Relaxed structures: Ga2SeS

In Ga2SeS, one Ga atom in 24 (site 2 of 4) was replaced by Ge or Hg. All runs used one cell of 48 atoms, in which the atoms and the lattice relaxed.

Ga2SeS (P-6m2), relaxed in r2SCAN+D3(BJ):
{"group": "P-6m2", "cell": {"a": 3.667, "c": 31.671}, "sites": [["Ga", "2g", 0, 0, 0.0383], ["Ga", "2g", 0, 0, 0.4615], ["Ga", "2i", "2/3", "1/3", 0.2117], ["Ga", "2i", "2/3", "1/3", 0.2885], ["S", "2g", 0, 0, 0.1792], ["S", "2i", "2/3", "1/3", 0.4291], ["Se", "2g", 0, 0, 0.3261], ["Se", "2i", "2/3", "1/3", 0.076]]}

Ga2SeS (P-6m2), relaxed in rVV10:
{"group": "P-6m2", "cell": {"a": 3.748, "c": 31.656}, "sites": [["Ga", "2g", 0, 0, 0.0391], ["Ga", "2g", 0, 0, 0.4608], ["Ga", "2i", "2/3", "1/3", 0.2109], ["Ga", "2i", "2/3", "1/3", 0.2892], ["S", "2g", 0, 0, 0.1779], ["S", "2i", "2/3", "1/3", 0.4278], ["Se", "2g", 0, 0, 0.3277], ["Se", "2i", "2/3", "1/3", 0.0776]]}

Ga2SeS (P-6m2), relaxed in r2SCAN+rVV10:
{"group": "P-6m2", "cell": {"a": 3.668, "c": 31.682}, "sites": [["Ga", "2g", 0, 0, 0.0383], ["Ga", "2g", 0, 0, 0.4615], ["Ga", "2i", "2/3", "1/3", 0.2116], ["Ga", "2i", "2/3", "1/3", 0.2884], ["S", "2g", 0, 0, 0.1791], ["S", "2i", "2/3", "1/3", 0.429], ["Se", "2g", 0, 0, 0.3262], ["Se", "2i", "2/3", "1/3", 0.0761]]}

Ge substituting for Ga (site 2 of 4) in Ga2SeS (P-6m2), 1 in 24, spin-polarized, relaxed in r2SCAN+D3(BJ):
{"group": "P31m", "cell": {"a": 6.372, "c": 31.599}, "sites": [["Ga", "1a", 0, 0, 0.2114], ["Ga", "1a", 0, 0, 0.2884], ["Ga", "1a", 0, 0, 0.7116], ["Ga", "2b", "1/3", "2/3", 0.2114], ["Ga", "2b", "1/3", "2/3", 0.2884], ["Ga", "2b", "1/3", "2/3", 0.7109], ["Ga", "2b", "1/3", "2/3", 0.7875], ["Ga", "3c", 0, 0.3328, 0.0383], ["Ga", "3c", 0, 0.3329, 0.9614], ["Ga", "3c", 0, 0.3335, 0.5385], ["Ga", "3c", 0, 0.3335, 0.4614], ["Ge", "1a", 0, 0, 0.7932], ["S", "1a", 0, 0, 0.4291], ["S", "1a", 0, 0, 0.5708], ["S", "2b", "1/3", "2/3", 0.4291], ["S", "2b", "1/3", "2/3", 0.5709], ["S", "3c", 0, 0.3334, 0.1791], ["S", "3c", 0, 0.3526, 0.8218], ["Se", "1a", 0, 0, 0.076], ["Se", "1a", 0, 0, 0.9236], ["Se", "2b", "1/3", "2/3", 0.0758], ["Se", "2b", "1/3", "2/3", 0.9239], ["Se", "3c", 0, 0.3332, 0.6735], ["Se", "3c", 0, 0.3333, 0.326]]}

Ge substituting for Ga (site 2 of 4) in Ga2SeS (P-6m2), 1 in 24, spin-polarized, relaxed in rVV10:
{"group": "P31m", "cell": {"a": 6.515, "c": 31.596}, "sites": [["Ga", "1a", 0, 0, 0.2108], ["Ga", "1a", 0, 0, 0.2892], ["Ga", "1a", 0, 0, 0.7096], ["Ga", "2b", "1/3", "2/3", 0.2108], ["Ga", "2b", "1/3", "2/3", 0.2892], ["Ga", "2b", "1/3", "2/3", 0.71], ["Ga", "2b", "1/3", "2/3", 0.7882], ["Ga", "3c", 0, 0.3329, 0.0393], ["Ga", "3c", 0, 0.3331, 0.961], ["Ga", "3c", 0, 0.3335, 0.5392], ["Ga", "3c", 0, 0.3335, 0.4605], ["Ge", "1a", 0, 0, 0.7935], ["S", "1a", 0, 0, 0.4278], ["S", "1a", 0, 0, 0.5719], ["S", "2b", "1/3", "2/3", 0.4277], ["S", "2b", "1/3", "2/3", 0.5721], ["S", "3c", 0, 0.3333, 0.1779], ["S", "3c", 0, 0.3524, 0.8234], ["Se", "1a", 0, 0, 0.0778], ["Se", "1a", 0, 0, 0.9223], ["Se", "2b", "1/3", "2/3", 0.0776], ["Se", "2b", "1/3", "2/3", 0.9225], ["Se", "3c", 0, 0.3333, 0.3276], ["Se", "3c", 0, 0.3358, 0.6714]]}

Ge substituting for Ga (site 2 of 4) in Ga2SeS (P-6m2), 1 in 24, spin-polarized, relaxed in r2SCAN+rVV10:
{"group": "P31m", "cell": {"a": 6.373, "c": 31.61}, "sites": [["Ga", "1a", 0, 0, 0.2884], ["Ga", "1a", 0, 0, 0.7116], ["Ga", "1a", 0, 0, 0.7886], ["Ga", "2b", "1/3", "2/3", 0.2125], ["Ga", "2b", "1/3", "2/3", 0.289], ["Ga", "2b", "1/3", "2/3", 0.7116], ["Ga", "2b", "1/3", "2/3", 0.7886], ["Ga", "3c", 0, 0.6665, 0.5386], ["Ga", "3c", 0, 0.6666, 0.4614], ["Ga", "3c", 0, 0.667, 0.0386], ["Ga", "3c", 0, 0.6672, 0.9618], ["Ge", "1a", 0, 0, 0.2067], ["S", "1a", 0, 0, 0.4291], ["S", "1a", 0, 0, 0.571], ["S", "2b", "1/3", "2/3", 0.4289], ["S", "2b", "1/3", "2/3", 0.571], ["S", "3c", 0, 0.6476, 0.178], ["S", "3c", 0, 0.6666, 0.821], ["Se", "1a", 0, 0, 0.0766], ["Se", "1a", 0, 0, 0.9239], ["Se", "2b", "1/3", "2/3", 0.0762], ["Se", "2b", "1/3", "2/3", 0.9242], ["Se", "3c", 0, 0.6667, 0.6739], ["Se", "3c", 0, 0.6669, 0.3266]]}

Hg substituting for Ga (site 2 of 4) in Ga2SeS (P-6m2), 1 in 24, spin-polarized, relaxed in r2SCAN+D3(BJ):
{"group": "P31m", "cell": {"a": 6.395, "c": 31.283}, "sites": [["Ga", "1a", 0, 0, 0.2106], ["Ga", "1a", 0, 0, 0.2883], ["Ga", "1a", 0, 0, 0.7069], ["Ga", "2b", "1/3", "2/3", 0.2106], ["Ga", "2b", "1/3", "2/3", 0.2883], ["Ga", "2b", "1/3", "2/3", 0.7139], ["Ga", "2b", "1/3", "2/3", 0.7922], ["Ga", "3c", 0, 0.3328, 0.9593], ["Ga", "3c", 0, 0.3333, 0.037], ["Ga", "3c", 0, 0.3333, 0.4621], ["Ga", "3c", 0, 0.3334, 0.5401], ["Hg", "1a", 0, 0, 0.7865], ["S", "1a", 0, 0, 0.4297], ["S", "1a", 0, 0, 0.5724], ["S", "2b", "1/3", "2/3", 0.4297], ["S", "2b", "1/3", "2/3", 0.5723], ["S", "3c", 0, 0.3333, 0.1781], ["S", "3c", 0, 0.3587, 0.8241], ["Se", "1a", 0, 0, 0.0747], ["Se", "1a", 0, 0, 0.9217], ["Se", "2b", "1/3", "2/3", 0.0747], ["Se", "2b", "1/3", "2/3", 0.922], ["Se", "3c", 0, 0.3333, 0.3261], ["Se", "3c", 0, 0.3417, 0.6739]]}

Hg substituting for Ga (site 2 of 4) in Ga2SeS (P-6m2), 1 in 24, spin-polarized, relaxed in rVV10:
{"group": "P31m", "cell": {"a": 6.536, "c": 31.338}, "sites": [["Ga", "1a", 0, 0, 0.2943], ["Ga", "1a", 0, 0, 0.7109], ["Ga", "1a", 0, 0, 0.79], ["Ga", "2b", "1/3", "2/3", 0.2072], ["Ga", "2b", "1/3", "2/3", 0.287], ["Ga", "2b", "1/3", "2/3", 0.7109], ["Ga", "2b", "1/3", "2/3", 0.79], ["Ga", "3c", 0, 0.6666, 0.4596], ["Ga", "3c", 0, 0.6667, 0.5389], ["Ga", "3c", 0, 0.6668, 0.9619], ["Ga", "3c", 0, 0.6675, 0.0409], ["Hg", "1a", 0, 0, 0.2131], ["S", "1a", 0, 0, 0.4269], ["S", "1a", 0, 0, 0.5719], ["S", "2b", "1/3", "2/3", 0.4269], ["S", "2b", "1/3", "2/3", 0.5719], ["S", "3c", 0, 0.6395, 0.1748], ["S", "3c", 0, 0.6667, 0.8229], ["Se", "1a", 0, 0, 0.0794], ["Se", "1a", 0, 0, 0.9232], ["Se", "2b", "1/3", "2/3", 0.0789], ["Se", "2b", "1/3", "2/3", 0.9233], ["Se", "3c", 0, 0.6579, 0.328], ["Se", "3c", 0, 0.6667, 0.6724]]}

Hg substituting for Ga (site 2 of 4) in Ga2SeS (P-6m2), 1 in 24, spin-polarized, relaxed in r2SCAN+rVV10:
{"group": "P31m", "cell": {"a": 6.396, "c": 31.295}, "sites": [["Ga", "1a", 0, 0, 0.2105], ["Ga", "1a", 0, 0, 0.2883], ["Ga", "1a", 0, 0, 0.7069], ["Ga", "2b", "1/3", "2/3", 0.2105], ["Ga", "2b", "1/3", "2/3", 0.2883], ["Ga", "2b", "1/3", "2/3", 0.7139], ["Ga", "2b", "1/3", "2/3", 0.7923], ["Ga", "3c", 0, 0.3327, 0.9592], ["Ga", "3c", 0, 0.3333, 0.0369], ["Ga", "3c", 0, 0.3333, 0.4622], ["Ga", "3c", 0, 0.3334, 0.5402], ["Hg", "1a", 0, 0, 0.7864], ["S", "1a", 0, 0, 0.4296], ["S", "1a", 0, 0, 0.5726], ["S", "2b", "1/3", "2/3", 0.4296], ["S", "2b", "1/3", "2/3", 0.5725], ["S", "3c", 0, 0.3333, 0.178], ["S", "3c", 0, 0.3584, 0.8242], ["Se", "1a", 0, 0, 0.0748], ["Se", "1a", 0, 0, 0.9215], ["Se", "2b", "1/3", "2/3", 0.0747], ["Se", "2b", "1/3", "2/3", 0.9218], ["Se", "3c", 0, 0.3333, 0.3261], ["Se", "3c", 0, 0.3417, 0.6738]]}
